Relaxed structures from a DFT study of C on Al's site in Al2O3 (R-3c)

They can include metastable forms and reference structures, such as a clean host or a free molecule. Learned potentials proposed many of the starting structures, and made any amorphous part.

A periodic cell (Al75CO114, charge -5), relaxed in r2SCAN:
190
Lattice="7.1392 9.6176 4.3319 11.8987 -1.3739 -4.3319 -4.7595 10.9915 -4.3319" pbc="T T T"
Al 7.139 9.626 -8.639
O 7.878 8.037 -7.687
O 5.422 9.745 -7.687
C 8.061 10.897 -7.541
O 7.153 11.745 -6.717
Al 7.12 7.016 -6.266
Al 4.938 10.928 -6.282
Al 9.483 10.785 -6.247
O 8.784 4.219 -5.412
O 6.215 5.494 -5.423
O 10.974 5.491 -5.415
O 4.008 6.747 -5.4
O 8.794 6.749 -5.424
O 1.632 8.345 -5.421
O 11.2 8.322 -5.373
O 3.808 9.585 -5.446
O 1.632 10.877 -5.41
O 11.201 10.856 -5.406
O 4.025 12.476 -5.437
O 8.965 12.486 -5.372
O 6.217 13.735 -5.424
O 11.031 13.775 -5.405
O 8.797 15.007 -5.421
O 6.362 8.248 -5.271
O 8.687 9.587 -5.208
O 6.079 10.823 -4.956
Al 7.204 12.203 -4.924
Al 7.118 4.133 -4.587
Al 11.911 4.13 -4.581
Al -0.003 8.235 -4.571
Al 2.414 12.351 -4.588
Al 11.889 12.361 -4.59
Al 9.51 16.476 -4.575
Al 4.755 8.238 -4.532
Al 9.528 8.217 -4.517
Al 7.125 9.562 -4.201
Al 4.75 5.497 -4.094
Al 9.509 5.486 -4.092
Al -2.327 9.646 -4.056
Al 2.393 9.604 -4.106
Al 11.894 9.61 -4.083
Al 4.806 13.694 -4.089
Al 9.507 13.724 -4.077
Al 11.863 17.827 -4.075
Al 11.81 1.426 -4.036
O 9.976 1.363 -3.391
O 7.97 -0.02 -3.298
O 7.805 2.884 -3.259
O 12.673 2.954 -3.287
O 5.661 4.121 -3.255
O 3.096 5.392 -3.259
O 7.852 5.382 -3.258
O 12.628 5.417 -3.252
O 3.271 8.219 -3.257
O 3.128 11.09 -3.265
O 7.88 11.11 -3.276
O 12.636 11.1 -3.259
O 0.965 12.361 -3.252
O 3.117 13.627 -3.26
O 12.634 13.619 -3.252
O -1.529 13.702 -3.284
O 5.494 15.228 -3.263
O 15.006 15.179 -3.26
O 10.43 4.131 -3.24
O 5.449 6.912 -3.184
O 0.723 6.971 -3.246
O 10.255 6.956 -3.243
O -1.447 8.226 -3.239
O 8.073 8.21 -3.201
O 12.819 8.236 -3.243
O 0.758 9.485 -3.236
O 10.304 9.478 -3.176
O -1.518 11.039 -3.205
O 10.468 12.355 -3.243
O 7.884 13.66 -3.247
O 10.251 15.219 -3.241
O 8.053 16.485 -3.248
O 12.798 16.468 -3.221
O 10.219 17.735 -3.248
O 5.465 9.396 -3.149
O 5.615 12.439 -3.115
Al 4.736 2.748 -2.414
Al 9.458 2.747 -2.408
Al 14.32 2.701 -2.409
Al -2.408 6.867 -2.405
Al 2.377 6.872 -2.4
Al 7.122 6.877 -2.394
Al 11.889 6.87 -2.39
Al 0.058 10.984 -2.386
Al 4.812 10.956 -2.435
Al 9.487 10.971 -2.423
Al 14.271 10.988 -2.421
Al 2.396 15.107 -2.417
Al 7.141 15.09 -2.409
Al 11.913 15.108 -2.39
Al 9.52 19.251 -2.406
Al 2.366 4.144 -1.972
Al 7.13 12.347 -2.025
Al 4.776 16.5 -1.951
Al 4.72 -0.007 -1.91
Al 7.125 4.126 -1.936
Al 11.907 4.11 -1.939
Al 0 8.236 -1.922
Al 4.781 8.24 -1.881
Al 9.485 8.248 -1.89
Al 14.275 8.23 -1.943
Al 2.409 12.356 -1.939
Al 11.879 12.357 -1.936
Al 16.677 12.35 -1.934
Al 0.008 16.52 -1.926
Al 9.516 16.485 -1.925
O 1.486 2.804 -1.183
O 4.03 1.505 -1.084
O 6.224 2.743 -1.089
O -0.733 4.04 -1.078
O 4.044 4.039 -1.122
O 8.782 4.005 -1.095
O 1.66 5.633 -1.094
O 6.41 5.585 -1.07
O 11.175 5.593 -1.081
O 15.924 5.61 -1.065
O 8.613 6.814 -1.113
O 3.834 6.873 -1.059
O 13.346 6.868 -1.074
O 1.649 8.132 -1.078
O 6.416 8.094 -1.057
O 11.158 8.113 -1.062
O 15.893 8.133 -1.111
O 3.983 9.728 -1.114
O 8.794 9.732 -1.081
O 13.509 9.72 -1.103
O 1.476 10.983 -1.086
O 6.215 10.988 -1.095
O 10.985 10.988 -1.077
O 15.666 11.001 -1.141
O 4.004 12.252 -1.052
O 8.809 12.276 -1.148
O 13.52 12.26 -1.09
O 1.657 13.842 -1.093
O 6.423 13.862 -1.072
O 11.164 13.852 -1.092
O 3.85 15.102 -1.102
O 8.6 15.127 -1.083
O 1.661 16.364 -1.088
O 6.412 16.372 -1.082
O 4.038 17.942 -1.114
O 6.229 19.219 -1.071
Al 16.567 9.643 -0.263
Al 9.494 13.725 -0.263
Al 2.342 1.518 -0.183
Al 4.763 5.497 -0.232
Al 9.518 5.482 -0.24
Al 2.393 9.611 -0.233
Al 11.876 9.61 -0.226
Al 4.776 13.724 -0.248
Al 2.414 17.812 -0.242
Al 7.135 9.624 -0.033
Al 4.806 2.75 0.223
Al 7.153 6.874 0.233
Al 4.763 10.989 0.206
Al 9.504 10.998 0.212
Al 14.247 10.995 0.231
Al 2.382 15.096 0.233
Al 7.136 15.092 0.241
Al 2.393 6.879 0.259
Al 11.875 6.868 0.263
O 7.908 8.28 0.988
O 5.588 9.625 0.974
O 7.914 10.952 0.973
O 10.267 12.494 1.038
O 5.52 4.246 1.068
O 3.318 5.503 1.087
O 8.064 5.471 1.07
O 5.507 6.768 1.121
O 10.241 6.761 1.088
O 3.115 8.351 1.092
O 12.61 8.35 1.091
O 10.424 9.624 1.108
O 3.086 10.882 1.069
O 12.609 10.881 1.082
O 5.485 12.475 1.096
O 3.296 13.739 1.071
O 8.056 13.743 1.061
O 5.481 15.006 1.082
Al 4.88 8.345 1.949
Al 9.373 8.311 1.965
Al 7.162 12.211 1.956
O 6.348 11.129 3.324
O 6.211 8.248 3.384
O 8.819 9.503 3.385

A periodic cell (Al75CO114, charge -4, atomic moments summing to 0.6 μB), relaxed in r2SCAN:
190
Lattice="7.1392 9.6176 4.3319 11.8987 -1.3739 -4.3319 -4.7595 10.9915 -4.3319" pbc="T T T"
O 7.879 8.073 -7.701
O 5.439 9.755 -7.697
C 8.1 10.814 -7.488
O 7.28 11.737 -6.881
Al 7.122 7.021 -6.271
Al 4.872 10.935 -6.278
Al 9.545 10.833 -6.198
O 8.779 4.228 -5.413
O 6.214 5.499 -5.42
O 10.969 5.504 -5.415
O 4.009 6.744 -5.397
O 8.793 6.759 -5.43
O 1.641 8.338 -5.418
O 11.206 8.33 -5.38
O 3.815 9.59 -5.439
O 1.633 10.871 -5.405
O 11.221 10.863 -5.399
O 4.011 12.477 -5.424
O 8.936 12.486 -5.359
O 6.216 13.733 -5.433
O 11.021 13.767 -5.402
O 8.793 15.007 -5.418
O 6.365 8.26 -5.284
O 8.706 9.601 -5.226
O 6.166 10.865 -5.09
Al 7.192 12.276 -4.772
Al 7.116 4.14 -4.583
Al 11.907 4.171 -4.574
Al 0.007 8.221 -4.573
Al 2.398 12.352 -4.58
Al 11.903 12.368 -4.573
Al 9.511 16.479 -4.573
Al 4.762 8.235 -4.537
Al 9.532 8.225 -4.521
Al 7.131 9.581 -4.237
Al 11.725 1.521 -4.093
Al 4.748 5.498 -4.086
Al 9.498 5.497 -4.091
Al -2.317 9.614 -4.074
Al 2.397 9.602 -4.099
Al 11.903 9.611 -4.077
Al 4.787 13.699 -4.087
Al 9.523 13.727 -4.075
Al 11.865 17.83 -4.073
O 9.98 1.367 -3.353
O 7.98 -0.018 -3.275
O 7.802 2.888 -3.251
O 12.648 2.978 -3.285
O 7.845 5.386 -3.257
O 12.625 5.43 -3.25
O 3.28 8.22 -3.253
O 3.124 11.094 -3.261
O 7.876 11.11 -3.265
O 12.64 11.101 -3.251
O 3.113 13.626 -3.251
O 7.874 13.643 -3.265
O -1.574 13.668 -3.262
O 5.494 15.217 -3.26
O 15.007 15.194 -3.259
O 5.654 4.121 -3.245
O 10.419 4.144 -3.237
O 3.095 5.376 -3.246
O 5.451 6.926 -3.189
O 0.729 6.961 -3.244
O 10.253 6.963 -3.245
O -1.44 8.22 -3.242
O 8.074 8.221 -3.214
O 12.823 8.239 -3.24
O 5.469 9.434 -3.187
O 0.764 9.476 -3.236
O 10.307 9.486 -3.179
O -1.506 11.035 -3.231
O 0.956 12.363 -3.246
O 5.644 12.418 -3.159
O 10.47 12.356 -3.238
O 12.637 13.621 -3.247
O 10.253 15.216 -3.235
O 8.055 16.477 -3.243
O 12.803 16.473 -3.225
O 10.223 17.735 -3.244
Al 4.739 2.745 -2.403
Al 14.297 2.714 -2.401
Al 9.448 2.764 -2.394
Al -2.406 6.872 -2.403
Al 2.384 6.863 -2.397
Al 7.125 6.888 -2.401
Al 11.887 6.88 -2.388
Al 0.066 10.97 -2.389
Al 4.804 10.963 -2.426
Al 9.492 10.971 -2.415
Al 14.272 10.986 -2.412
Al 2.39 15.108 -2.411
Al 7.141 15.084 -2.406
Al 11.92 15.111 -2.383
Al 9.514 19.237 -2.4
Al 7.134 12.336 -1.986
Al 4.729 -0.021 -1.915
Al 2.349 4.116 -1.927
Al 7.115 4.131 -1.93
Al 11.899 4.122 -1.935
Al 0.005 8.237 -1.923
Al 4.782 8.248 -1.896
Al 9.483 8.25 -1.895
Al 14.275 8.23 -1.94
Al 2.407 12.359 -1.932
Al 11.882 12.357 -1.925
Al 16.661 12.362 -1.939
Al 0.003 16.517 -1.922
Al 4.776 16.491 -1.948
Al 9.517 16.474 -1.92
O 4.038 1.49 -1.079
O 6.214 2.746 -1.079
O 1.446 2.769 -1.071
O 4.028 4.022 -1.094
O 8.776 4.006 -1.087
O -0.752 4.073 -1.081
O 1.655 5.628 -1.085
O 6.402 5.587 -1.068
O 11.172 5.597 -1.077
O 15.924 5.61 -1.063
O 8.609 6.815 -1.117
O 3.834 6.872 -1.061
O 13.346 6.868 -1.071
O 1.651 8.129 -1.077
O 6.413 8.103 -1.066
O 11.159 8.115 -1.064
O 15.894 8.135 -1.108
O 3.989 9.731 -1.117
O 8.795 9.734 -1.079
O 13.518 9.721 -1.093
O 1.481 10.983 -1.084
O 6.213 10.989 -1.088
O 10.987 10.99 -1.066
O 15.675 11.003 -1.125
O 4.015 12.256 -1.062
O 8.811 12.277 -1.134
O 13.525 12.261 -1.083
O 1.66 13.843 -1.086
O 6.424 13.848 -1.07
O 11.167 13.846 -1.079
O 3.849 15.1 -1.096
O 8.599 15.108 -1.076
O 1.658 16.362 -1.085
O 6.416 16.359 -1.082
O 4.043 17.933 -1.11
O 6.238 19.204 -1.076
Al 2.405 1.412 -0.181
Al 4.758 5.499 -0.228
Al 9.514 5.486 -0.238
Al 2.396 9.609 -0.235
Al 11.879 9.607 -0.227
Al 16.558 9.636 -0.249
Al 4.773 13.726 -0.245
Al 9.505 13.72 -0.239
Al 2.413 17.812 -0.244
Al 7.136 9.616 -0.032
Al 4.789 2.753 0.24
Al 7.146 6.868 0.229
Al 4.762 10.986 0.212
Al 9.508 10.988 0.22
Al 14.246 11 0.241
Al 2.385 15.102 0.238
Al 2.394 6.883 0.261
Al 11.878 6.863 0.262
Al 7.14 15.083 0.251
O 7.907 8.271 0.983
O 5.591 9.628 0.983
O 7.919 10.942 0.987
O 5.506 4.239 1.08
O 3.309 5.498 1.091
O 8.062 5.467 1.07
O 5.5 6.763 1.118
O 10.243 6.753 1.087
O 12.616 8.345 1.091
O 3.117 8.353 1.093
O 10.431 9.614 1.106
O 3.088 10.885 1.07
O 12.611 10.878 1.09
O 5.485 12.471 1.106
O 10.251 12.48 1.078
O 3.297 13.739 1.076
O 8.052 13.722 1.096
O 5.479 15.005 1.081
Al 4.872 8.339 1.941
Al 9.383 8.29 1.946
Al 7.158 12.204 1.943
O 6.211 8.247 3.366
O 8.828 9.479 3.353
O 6.363 11.149 3.357
Al 7.134 9.62 4.272

A periodic cell (Al75CO114, charge -2, atomic moments summing to 0.7 μB), relaxed in r2SCAN:
190
Lattice="7.1392 9.6176 4.3319 11.8987 -1.3739 -4.3319 -4.7595 10.9915 -4.3319" pbc="T T T"
C 6.974 9.417 -8.099
O 7.717 8.147 -7.671
O 5.567 9.552 -7.655
O 8.248 11.269 -7.603
Al 7.079 6.971 -6.231
Al 4.894 10.946 -6.221
Al 9.392 10.918 -6.245
O 8.784 4.237 -5.424
O 6.21 5.49 -5.422
O 10.967 5.507 -5.42
O 4.015 6.743 -5.401
O 8.775 6.77 -5.441
O 11.181 8.347 -5.398
O 1.658 8.353 -5.416
O 3.856 9.604 -5.435
O 1.672 10.878 -5.426
O 11.163 10.871 -5.42
O 4.049 12.465 -5.425
O 8.807 12.493 -5.392
O 6.223 13.747 -5.409
O 10.985 13.741 -5.41
O 8.779 14.995 -5.417
O 6.356 8.266 -5.291
O 8.679 9.605 -5.303
O 6.38 10.95 -5.296
Al 7.135 4.126 -4.585
Al 11.897 4.138 -4.576
Al 0.003 8.251 -4.572
Al 11.886 12.348 -4.591
Al 2.41 12.356 -4.583
Al 9.481 16.46 -4.577
Al 4.76 8.234 -4.541
Al 9.514 8.247 -4.549
Al 7.15 12.359 -4.547
Al 7.142 9.608 -4.285
Al 11.842 17.75 -4.156
Al 11.929 1.399 -4.082
Al 4.764 5.496 -4.088
Al 9.512 5.499 -4.098
Al 2.387 9.619 -4.094
Al 11.889 9.616 -4.092
Al -2.376 9.654 -4.11
Al 4.774 13.734 -4.091
Al 9.518 13.723 -4.097
O 8.121 -0.038 -3.267
O 7.885 2.85 -3.255
O 12.629 2.912 -3.259
O 5.694 4.112 -3.26
O 10.431 4.119 -3.251
O 3.104 5.391 -3.255
O 7.868 5.385 -3.255
O 12.624 5.405 -3.256
O 3.289 8.245 -3.25
O -1.482 8.267 -3.253
O 0.727 9.515 -3.251
O 3.128 11.096 -3.253
O 12.634 11.095 -3.25
O 0.951 12.353 -3.26
O 3.121 13.624 -3.254
O -1.524 13.685 -3.265
O 14.994 15.231 -3.269
O 12.78 16.433 -3.271
O 10.235 17.728 -3.259
O 10.269 1.218 -3.247
O 5.46 6.947 -3.191
O 0.718 6.993 -3.249
O 10.25 6.97 -3.25
O 8.071 8.237 -3.227
O 12.826 8.245 -3.244
O 5.483 9.493 -3.226
O 10.286 9.493 -3.193
O -1.649 11.099 -3.244
O 7.866 11.11 -3.227
O 5.675 12.402 -3.195
O 10.446 12.354 -3.245
O 7.872 13.638 -3.24
O 12.626 13.609 -3.25
O 5.491 15.231 -3.247
O 10.235 15.21 -3.243
O 8.051 16.486 -3.247
Al 4.77 2.747 -2.413
Al 9.534 2.72 -2.401
Al 14.285 2.701 -2.421
Al -2.409 6.891 -2.41
Al 2.379 6.881 -2.406
Al 7.139 6.89 -2.407
Al 11.892 6.876 -2.406
Al -0.018 11.011 -2.398
Al 4.789 10.978 -2.406
Al 9.501 10.976 -2.409
Al 14.278 10.991 -2.408
Al 2.388 15.102 -2.412
Al 7.138 15.106 -2.403
Al 11.893 15.092 -2.397
Al 9.551 19.232 -2.406
Al -0.016 16.468 -1.953
Al 4.772 -0.002 -1.927
Al 2.392 4.137 -1.944
Al 7.157 4.128 -1.935
Al 11.902 4.12 -1.933
Al 14.283 8.235 -1.931
Al -0.007 8.257 -1.924
Al 4.782 8.255 -1.914
Al 9.501 8.255 -1.918
Al 2.39 12.35 -1.933
Al 7.143 12.346 -1.918
Al 11.894 12.353 -1.933
Al 16.672 12.376 -1.932
Al 4.76 16.498 -1.927
Al 9.521 16.481 -1.924
O 4.066 1.497 -1.093
O 6.247 2.747 -1.092
O 1.476 2.787 -1.136
O -0.727 4.046 -1.085
O 4.059 4.027 -1.12
O 8.797 4.007 -1.083
O 1.651 5.622 -1.096
O 6.428 5.601 -1.087
O 11.174 5.605 -1.083
O 15.865 5.566 -1.109
O 3.83 6.878 -1.082
O 8.608 6.86 -1.077
O 13.353 6.868 -1.084
O 1.645 8.137 -1.087
O 11.172 8.125 -1.075
O 15.933 8.112 -1.094
O 4.023 9.728 -1.076
O 8.793 9.73 -1.05
O 13.561 9.723 -1.079
O 1.462 10.989 -1.085
O 6.218 10.99 -1.052
O 10.988 10.993 -1.076
O 15.733 11.001 -1.088
O 13.551 12.249 -1.087
O 4.026 12.251 -1.075
O 8.799 12.264 -1.084
O 1.654 13.83 -1.088
O 11.17 13.842 -1.085
O 6.415 13.858 -1.076
O 3.84 15.111 -1.086
O 8.593 15.122 -1.082
O 1.637 16.326 -1.1
O 6.408 16.382 -1.082
O 4.027 17.979 -1.079
O 6.245 19.224 -1.095
O 6.418 8.134 -1.049
Al 4.768 5.498 -0.262
Al 16.644 9.626 -0.261
Al 2.356 17.778 -0.266
Al 2.42 1.46 -0.204
Al 9.523 5.493 -0.241
Al 2.377 9.619 -0.244
Al 11.903 9.618 -0.244
Al 4.763 13.736 -0.245
Al 9.517 13.741 -0.247
Al 7.146 9.623 -0.121
Al 4.815 2.755 0.229
Al 2.379 6.861 0.236
Al 7.146 6.877 0.243
Al 11.899 6.876 0.241
Al 4.77 10.989 0.246
Al 9.518 10.994 0.244
Al 14.299 10.983 0.242
Al 2.371 15.092 0.24
Al 7.133 15.12 0.24
O 5.468 6.73 1.043
O 5.518 4.236 1.066
O 3.296 5.481 1.068
O 8.067 5.494 1.088
O 10.254 6.762 1.086
O 7.876 8.336 1.105
O 3.101 8.35 1.073
O 12.652 8.354 1.08
O 5.663 9.626 1.1
O 10.473 9.62 1.072
O 3.11 10.88 1.088
O 7.893 10.901 1.086
O 12.656 10.876 1.082
O 5.488 12.501 1.073
O 10.266 12.485 1.067
O 3.3 13.74 1.084
O 8.061 13.757 1.067
O 5.479 15.022 1.079
Al 4.766 8.233 1.866
Al 9.517 8.266 1.906
Al 7.157 12.358 1.907
Al 7.13 9.588 2.817
O 6.132 8.045 3.135
O 8.916 9.533 3.221
O 6.358 11.203 3.206

A periodic cell (Al75CO114, atomic moments summing to 0.7 μB), relaxed in r2SCAN:
190
Lattice="7.1392 9.6176 4.3319 11.8987 -1.3739 -4.3319 -4.7595 10.9915 -4.3319" pbc="T T T"
O 7.777 8.387 -7.655
O 5.759 9.683 -7.654
O 7.891 10.782 -7.655
C 7.143 9.617 -7.387
Al 7.091 6.939 -6.19
Al 9.487 10.911 -6.19
Al 4.85 11 -6.19
O 8.781 4.251 -5.425
O 6.212 5.486 -5.418
O 10.971 5.502 -5.417
O 4.025 6.746 -5.405
O 8.785 6.785 -5.436
O 1.665 8.359 -5.417
O 11.188 8.352 -5.405
O 3.868 9.611 -5.436
O 1.676 10.881 -5.425
O 11.185 10.876 -5.418
O 4.031 12.489 -5.419
O 8.774 12.456 -5.436
O 10.971 13.719 -5.425
O 6.215 13.752 -5.405
O 8.792 14.99 -5.417
O 6.372 8.265 -5.287
O 8.699 9.626 -5.287
O 6.357 10.96 -5.286
Al 7.136 4.123 -4.573
Al 11.892 4.127 -4.572
Al 0.014 8.249 -4.572
Al 2.388 12.37 -4.574
Al 11.904 12.358 -4.573
Al 9.523 16.475 -4.572
Al 4.766 8.235 -4.539
Al 9.528 8.25 -4.539
Al 7.135 12.366 -4.54
Al 7.143 9.617 -4.268
Al 11.866 1.382 -4.131
Al 4.757 5.492 -4.081
Al 9.514 5.501 -4.093
Al -2.351 9.644 -4.132
Al 2.392 9.621 -4.093
Al 11.908 9.613 -4.081
Al 4.764 13.745 -4.081
Al 9.522 13.729 -4.092
Al 11.912 17.825 -4.132
O 8.152 -0.04 -3.265
O 10.259 1.244 -3.257
O 12.615 2.825 -3.253
O 7.878 2.853 -3.251
O 10.44 4.116 -3.254
O 7.866 5.383 -3.253
O -1.476 8.274 -3.253
O 0.73 9.512 -3.255
O -1.667 11.104 -3.257
O 3.115 11.107 -3.253
O 0.917 12.361 -3.25
O 10.447 12.361 -3.253
O -1.726 13.571 -3.264
O 12.632 13.637 -3.25
O 10.258 15.223 -3.254
O 15.001 15.32 -3.263
O 12.835 16.503 -3.257
O 10.288 17.752 -3.253
O 5.683 4.114 -3.247
O 3.101 5.376 -3.241
O 12.63 5.369 -3.244
O 5.458 6.945 -3.195
O 0.721 6.989 -3.244
O 10.261 6.967 -3.247
O 3.288 8.241 -3.247
O 8.08 8.24 -3.226
O 12.836 8.238 -3.24
O 5.482 9.494 -3.226
O 10.299 9.494 -3.195
O 7.867 11.118 -3.225
O 12.639 11.105 -3.247
O 5.671 12.412 -3.195
O 3.106 13.632 -3.247
O 7.878 13.643 -3.247
O 5.49 15.237 -3.241
O 8.077 16.493 -3.244
Al 4.771 2.743 -2.408
Al 9.523 2.744 -2.395
Al 14.261 2.714 -2.404
Al -2.395 6.904 -2.404
Al 2.379 6.868 -2.402
Al 7.139 6.886 -2.42
Al 11.905 6.865 -2.402
Al -0.001 10.992 -2.396
Al 4.779 10.986 -2.422
Al 9.51 10.979 -2.42
Al 14.281 11 -2.409
Al 2.376 15.108 -2.408
Al 7.144 15.117 -2.402
Al 11.905 15.116 -2.396
Al 9.561 19.233 -2.404
Al 4.79 -0.01 -1.942
Al 2.375 4.115 -1.922
Al 7.143 4.125 -1.924
Al 11.897 4.116 -1.919
Al 4.765 8.248 -1.923
Al 9.518 8.242 -1.923
Al 14.291 8.239 -1.922
Al 0.001 8.25 -1.919
Al 2.386 12.362 -1.923
Al 7.146 12.36 -1.924
Al 11.898 12.365 -1.923
Al 16.656 12.393 -1.942
Al -0.019 16.468 -1.942
Al 4.762 16.496 -1.922
Al 9.529 16.485 -1.918
O 4.052 1.473 -1.093
O 1.445 2.725 -1.066
O 6.218 2.748 -1.083
O -0.734 4.014 -1.092
O 4.022 3.995 -1.072
O 8.791 4.016 -1.079
O 1.643 5.598 -1.08
O 6.414 5.597 -1.075
O 11.18 5.605 -1.076
O 15.933 5.597 -1.092
O 3.828 6.867 -1.071
O 8.604 6.863 -1.073
O 13.373 6.863 -1.08
O 1.65 8.127 -1.076
O 6.411 8.123 -1.071
O 11.182 8.122 -1.071
O 15.96 8.128 -1.066
O 4.027 9.728 -1.073
O 8.802 9.73 -1.071
O 13.572 9.725 -1.073
O 1.468 10.99 -1.079
O 6.215 10.997 -1.072
O 10.988 10.996 -1.075
O 15.741 11.012 -1.093
O 4.024 12.258 -1.074
O 8.797 12.26 -1.073
O 13.553 12.251 -1.083
O 11.169 13.845 -1.078
O 1.656 13.852 -1.083
O 6.418 13.863 -1.071
O 3.834 15.131 -1.072
O 8.598 15.119 -1.076
O 1.635 16.366 -1.093
O 6.412 16.39 -1.08
O 4.023 17.997 -1.066
O 6.229 19.24 -1.093
Al 2.418 1.357 -0.286
Al 7.142 9.617 -0.27
Al 11.909 9.617 -0.25
Al 16.658 9.656 -0.286
Al 4.759 13.745 -0.25
Al 2.351 17.838 -0.286
Al 4.759 5.489 -0.25
Al 9.525 5.496 -0.238
Al 2.383 9.614 -0.239
Al 9.52 13.74 -0.238
Al 4.748 2.735 0.245
Al 2.381 6.86 0.243
Al 7.141 6.863 0.228
Al 11.911 6.871 0.243
Al 4.758 10.995 0.227
Al 9.528 10.993 0.228
Al 14.3 10.984 0.245
Al 2.38 15.132 0.245
Al 7.136 15.12 0.243
O 5.474 4.216 1.085
O 3.291 5.473 1.082
O 8.06 5.501 1.097
O 5.485 6.742 1.076
O 10.255 6.762 1.091
O 3.114 8.349 1.09
O 7.874 8.353 1.073
O 12.657 8.353 1.082
O 5.683 9.616 1.072
O 10.461 9.619 1.076
O 3.119 10.88 1.097
O 7.871 10.882 1.073
O 12.654 10.873 1.085
O 5.481 12.49 1.075
O 10.248 12.469 1.097
O 8.059 13.74 1.091
O 3.299 13.763 1.085
O 5.479 15.025 1.082
Al 4.768 8.233 1.898
Al 9.528 8.253 1.898
Al 7.13 12.365 1.898
Al 7.142 9.617 2.359
O 6.224 8.226 3.208
O 8.806 9.517 3.208
O 6.397 11.108 3.208

A periodic cell (Al31CO48, charge +1), relaxed in HSE06:
80
Lattice="-4.7595 -8.2436 0 -9.5189 0 0 -4.7595 -2.7479 -8.6638" pbc="T T T"
Al -9.584 -8.209 -8.47
Al -7.134 -4.202 -8.471
Al -11.829 -4.082 -8.471
Al -14.275 -8.245 -8.388
O -8.859 -9.875 -7.597
O -13.268 -9.641 -7.577
O -15.987 -8.419 -7.577
O -11.182 -8.369 -7.576
O -8.811 -6.787 -7.579
O -13.571 -6.673 -7.577
O -10.987 -5.464 -7.578
O -6.197 -5.504 -7.577
O -8.751 -4.239 -7.578
O -13.635 -3.877 -7.596
C -4.758 -2.75 -7.569
O -6.054 -2.736 -7.597
O -11.171 -2.617 -7.576
Al -7.163 -6.908 -6.724
Al -11.913 -6.832 -6.723
Al -9.472 -2.755 -6.723
Al -9.516 -5.497 -6.233
Al -16.634 -9.704 -6.146
Al -11.836 -9.555 -6.144
Al -14.361 -5.475 -6.146
O -14.955 -9.74 -5.414
O -7.891 -8.174 -5.443
O -12.646 -8.085 -5.413
O -15.23 -6.912 -5.413
O -10.458 -6.849 -5.406
O -12.647 -5.569 -5.442
O -7.874 -5.638 -5.407
O -10.217 -4.006 -5.406
O -8.011 -2.751 -5.442
O -10.307 -9.656 -5.283
O -5.521 -4.103 -5.283
O -12.722 -2.735 -5.283
Al -14.277 -8.246 -4.572
Al -9.529 -8.241 -4.551
Al -11.887 -4.116 -4.55
Al -7.134 -4.136 -4.55
Al -4.757 -2.749 -4.25
Al -11.9 -6.859 -4.08
Al -7.145 -6.88 -4.081
Al -9.505 -2.751 -4.081
O -6.214 -8.264 -3.253
O -13.564 -6.973 -3.253
O -8.771 -1.253 -3.252
O -10.978 -8.194 -3.199
O -8.775 -6.982 -3.233
O -11.174 -5.394 -3.233
O -6.449 -5.414 -3.199
O -8.6 -4.112 -3.232
O -3.826 -4.133 -3.213
O -11.122 -2.88 -3.198
O -6.42 -2.864 -3.213
O -4.026 -1.251 -3.213
Al -9.517 -5.498 -2.413
Al -4.783 -5.483 -2.443
Al -7.111 -1.36 -2.443
Al -2.378 -1.404 -2.443
Al -14.276 -8.245 -1.961
Al -9.478 -8.262 -1.931
Al -11.931 -4.147 -1.932
Al -7.139 -4.081 -1.931
O -12.615 -8.329 -1.085
O -10.179 -6.771 -1.065
O -5.518 -6.766 -1.085
O -8.083 -5.432 -1.066
O -10.288 -4.289 -1.066
O -5.499 -4.23 -1.071
O -3.105 -2.655 -1.071
O -10.419 -1.399 -1.085
O -5.666 -1.365 -1.073
O -7.815 -8.356 -1.024
O -12.842 -5.541 -1.024
O -7.892 -2.595 -1.024
Al -11.802 -6.876 -0.306
Al -7.181 -6.785 -0.308
Al -9.569 -2.83 -0.307
Al -4.758 -2.748 -0.239

A periodic cell (Al31CO48, net moment 1 μB), relaxed in HSE06:
80
Lattice="-4.7595 -8.2436 0 -9.5189 0 0 -4.7595 -2.7479 -8.6638" pbc="T T T"
Al -9.553 -8.24 -8.455
Al -7.121 -4.155 -8.454
Al -11.874 -4.092 -8.456
Al -14.276 -8.245 -8.397
O -8.771 -9.838 -7.634
O -13.279 -9.641 -7.578
O -15.984 -8.41 -7.579
O -11.169 -8.361 -7.579
O -8.802 -6.784 -7.577
O -13.564 -6.681 -7.578
O -10.988 -5.47 -7.578
O -6.209 -5.496 -7.58
O -8.758 -4.234 -7.576
O -13.65 -3.972 -7.635
O -6.131 -2.679 -7.637
O -11.171 -2.632 -7.58
C -4.756 -2.75 -7.379
Al -7.149 -6.896 -6.724
Al -11.91 -6.847 -6.723
Al -9.489 -2.748 -6.724
Al -16.69 -9.704 -6.187
Al -11.809 -9.603 -6.185
Al -9.517 -5.497 -6.238
Al -14.335 -5.429 -6.185
O -14.98 -9.738 -5.426
O -7.887 -8.16 -5.433
O -12.635 -8.108 -5.426
O -15.217 -6.893 -5.424
O -10.452 -6.85 -5.403
O -12.638 -5.579 -5.432
O -7.877 -5.632 -5.404
O -10.221 -4.01 -5.404
O -8.027 -2.754 -5.432
O -10.308 -9.646 -5.272
O -5.529 -4.108 -5.271
O -12.715 -2.741 -5.271
Al -14.277 -8.247 -4.591
Al -9.526 -8.238 -4.543
Al -11.885 -4.12 -4.542
Al -7.14 -4.135 -4.543
Al -4.758 -2.749 -4.266
Al -11.901 -6.863 -4.086
Al -7.142 -6.878 -4.086
Al -9.508 -2.749 -4.086
O -6.214 -8.259 -3.262
O -13.56 -6.975 -3.26
O -8.774 -1.254 -3.261
O -10.98 -8.194 -3.197
O -8.779 -6.979 -3.233
O -11.169 -5.394 -3.232
O -6.448 -5.415 -3.197
O -8.602 -4.117 -3.232
O -3.824 -4.13 -3.215
O -11.121 -2.879 -3.197
O -6.42 -2.868 -3.214
O -4.028 -1.249 -3.214
Al -9.516 -5.498 -2.402
Al -4.775 -5.483 -2.437
Al -7.114 -1.368 -2.438
Al -2.38 -1.398 -2.438
Al -14.277 -8.245 -1.956
Al -9.493 -8.26 -1.923
Al -11.921 -4.137 -1.924
Al -7.136 -4.095 -1.923
O -12.615 -8.346 -1.107
O -10.205 -6.767 -1.062
O -5.501 -6.757 -1.105
O -8.073 -5.458 -1.06
O -10.272 -4.268 -1.062
O -5.492 -4.234 -1.068
O -3.103 -2.645 -1.068
O -10.433 -1.391 -1.105
O -5.674 -1.37 -1.066
O -7.834 -8.353 -1.044
O -12.83 -5.527 -1.043
O -7.885 -2.613 -1.043
Al -11.848 -6.89 -0.282
Al -7.145 -6.821 -0.281
Al -9.557 -2.783 -0.282
Al -4.755 -2.75 -0.238
